Relaxed structures: MgZnO2

Biaxial strain was applied to MgZnO2 in the (0001) plane. Positive strain is tensile. Indices refer to the conventional cell of the ordered crystal (R3m). On the cubic axes of the simpler crystal in which Mg and Zn aren't told apart, (0001) is of the type {111}. The atoms and the rest of the lattice relaxed, so that the only stress is the imposed one.

MgZnO2 (R3m), relaxed in PBEsol (VASP):
{"group": "R3m", "cell": {"a": 3.231, "c": 31.521}, "sites": [["Mg", "3a", 0, 0, 0.2493], ["Mg", "3a", 0, 0, 0.9996], ["O", "3a", 0, 0, 0.0623], ["O", "3a", 0, 0, 0.3122], ["O", "3a", 0, 0, 0.563], ["O", "3a", 0, 0, 0.8128], ["Zn", "3a", 0, 0, 0.5005], ["Zn", "3a", 0, 0, 0.7503]]}

MgZnO2 (R3m), +0.8% biaxial strain in the (0001) plane, relaxed in PBEsol (VASP):
{"group": "R3m", "cell": {"a": 3.257, "c": 31.331}, "sites": [["Mg", "3a", 0, 0, 0.2491], ["Mg", "3a", 0, 0, 0.9995], ["O", "3a", 0, 0, 0.0627], ["O", "3a", 0, 0, 0.3124], ["O", "3a", 0, 0, 0.5632], ["O", "3a", 0, 0, 0.8131], ["Zn", "3a", 0, 0, 0.5001], ["Zn", "3a", 0, 0, 0.75]]}

MgZnO2 (R3m), +1.6% biaxial strain in the (0001) plane, relaxed in PBEsol (VASP):
{"group": "R3m", "cell": {"a": 3.283, "c": 31.147}, "sites": [["Mg", "3a", 0, 0, 0.2488], ["Mg", "3a", 0, 0, 0.9993], ["O", "3a", 0, 0, 0.063], ["O", "3a", 0, 0, 0.3126], ["O", "3a", 0, 0, 0.5634], ["O", "3a", 0, 0, 0.8133], ["Zn", "3a", 0, 0, 0.4998], ["Zn", "3a", 0, 0, 0.7498]]}

MgZnO2 (R3m), +2.4% biaxial strain in the (0001) plane, relaxed in PBEsol (VASP):
{"group": "R3m", "cell": {"a": 3.309, "c": 30.967}, "sites": [["Mg", "3a", 0, 0, 0.2486], ["Mg", "3a", 0, 0, 0.9992], ["O", "3a", 0, 0, 0.0633], ["O", "3a", 0, 0, 0.3128], ["O", "3a", 0, 0, 0.5635], ["O", "3a", 0, 0, 0.8136], ["Zn", "3a", 0, 0, 0.4995], ["Zn", "3a", 0, 0, 0.7496]]}

MgZnO2 (R3m), +2.4% biaxial strain in the (0001) plane, other dimensions held, relaxed in PBEsol (VASP):
{"group": "R3m", "cell": {"a": 3.309, "c": 31.521}, "sites": [["Mg", "3a", 0, 0, 0.2488], ["Mg", "3a", 0, 0, 0.9994], ["O", "3a", 0, 0, 0.0629], ["O", "3a", 0, 0, 0.3125], ["O", "3a", 0, 0, 0.5632], ["O", "3a", 0, 0, 0.8132], ["Zn", "3a", 0, 0, 0.4999], ["Zn", "3a", 0, 0, 0.75]]}
